Relaxed structures: In2Ga2Se3Te

One point defect at a time was put into In2Ga2Se3Te: Te-on-Se antisite (site 3 of 3); In vacancy (next to 1 Ga and 3 Te); Te interstitial. The perfect cell has 32 atoms. Its lattice was held, and the atoms relaxed.

In2Ga2Se3Te (P3m1), relaxed in PBE+D3(BJ) (GPAW):
{"group": "P3m1", "cell": {"a": 3.966, "c": 16.402}, "sites": [["Ga", "1b", "1/3", "2/3", 0.9068], ["Ga", "1c", "2/3", "1/3", 0.5897], ["In", "1b", "1/3", "2/3", 0.0657], ["In", "1c", "2/3", "1/3", 0.43], ["Se", "1a", 0, 0, 0.8394], ["Se", "1b", "1/3", "2/3", 0.3495], ["Se", "1b", "1/3", "2/3", 0.6565], ["Te", "1a", 0, 0, 0.1623]]}

A neutral Te-on-Se antisite (site 3 of 3) in In2Ga2Se3Te (P3m1), 32-atom cell, relaxed in PBE+D3(BJ) (GPAW):
{"group": "P3m1", "cell": {"a": 7.933, "c": 16.402}, "sites": [["Ga", "1a", 0, 0, 0.0918], ["Ga", "1b", "1/3", "2/3", 0.4123], ["Ga", "3d", 0.3428, 0.1714, 0.4131], ["Ga", "3d", 0.5007, 0.0015, 0.0914], ["In", "1a", 0, 0, 0.9333], ["In", "1b", "1/3", "2/3", 0.5719], ["In", "3d", 0.3369, 0.1685, 0.5721], ["In", "3d", 0.5007, 0.0013, 0.9327], ["Se", "1a", 0, 0, 0.65], ["Se", "1c", "2/3", "1/3", 0.1602], ["Se", "3d", 0.0014, 0.5007, 0.6533], ["Se", "3d", 0.1673, 0.3346, 0.1586], ["Se", "3d", 0.5002, 0.0004, 0.3448], ["Te", "1a", 0, 0, 0.3356], ["Te", "1c", "2/3", "1/3", 0.8357], ["Te", "3d", 0.1665, 0.333, 0.8371]]}

A neutral In vacancy (next to 1 Ga and 3 Te) in In2Ga2Se3Te (P3m1), 32-atom cell, relaxed in PBE+D3(BJ) (GPAW):
31
Lattice="7.9326 0 0 -3.9663 6.8699 0 0 0 16.4021" pbc="T T T"
Ga 1.97 1.597 1.428
Ga 5.937 1.4 1.525
Ga -0.064 4.798 1.525
Ga 4.005 4.798 1.525
Se 0.072 0.293 2.478
Se 3.868 0.293 2.478
Se -1.996 3.632 2.699
Se 1.97 3.765 2.685
Se 1.97 1.168 5.572
Se 5.937 1.166 5.574
Se -0.021 4.629 5.616
Se 3.961 4.629 5.616
Ga -0.007 2.311 6.668
Ga 3.947 2.311 6.668
Ga -1.996 5.774 6.727
Ga 1.97 5.761 6.703
In 0.004 2.282 9.289
In 3.937 2.282 9.289
In 1.97 5.739 9.318
In -1.996 5.746 9.358
Se 5.937 1.17 10.611
Se 0.001 4.559 10.626
Se 3.94 4.559 10.626
Se 1.97 1.171 10.685
Te 0.356 6.525 13.624
Te 3.584 6.525 13.624
Te 5.937 3.423 13.672
Te 1.97 2.145 15.191
In 5.937 1.186 15.345
In 0.065 4.361 15.356
In 3.875 4.361 15.356

A neutral Te interstitial in In2Ga2Se3Te (P3m1), 32-atom cell, relaxed in PBE+D3(BJ) (GPAW):
33
Lattice="7.9326 0 0 -3.9663 6.8699 0 0 0 16.4021" pbc="T T T"
Ga -0.065 4.608 1.541
Ga 5.801 1.212 1.623
Ga 1.996 1.23 1.662
Ga 3.893 4.517 1.721
Se 7.863 0.046 2.539
Se -1.994 3.473 2.748
Se -0.066 6.848 2.738
Se 1.855 3.49 2.778
Se 1.889 1.198 5.388
Se 5.928 1.2 5.384
Se -0.06 4.626 5.445
Se 3.912 4.68 5.446
Ga 3.907 2.337 6.414
Ga -0.059 2.341 6.543
Ga -2.017 5.81 6.52
Ga 1.903 5.81 6.511
In 3.958 2.184 8.977
In -1.971 5.817 9.113
In 1.885 5.796 9.104
In -0.028 2.34 9.156
Se 3.926 4.543 10.167
Se 1.985 1.229 10.427
Se -0.046 4.629 10.476
Te 5.9 1.194 10.73
Se 4.038 6.231 12.372
Te 3.82 0.011 13.682
Te 1.94 3.564 13.668
Te 5.816 3.56 13.709
Te -0.082 0.145 14.726
In -0.075 4.6 15.314
In 5.487 1.403 15.448
In 2.24 1.457 15.486
In 3.868 4.355 15.551
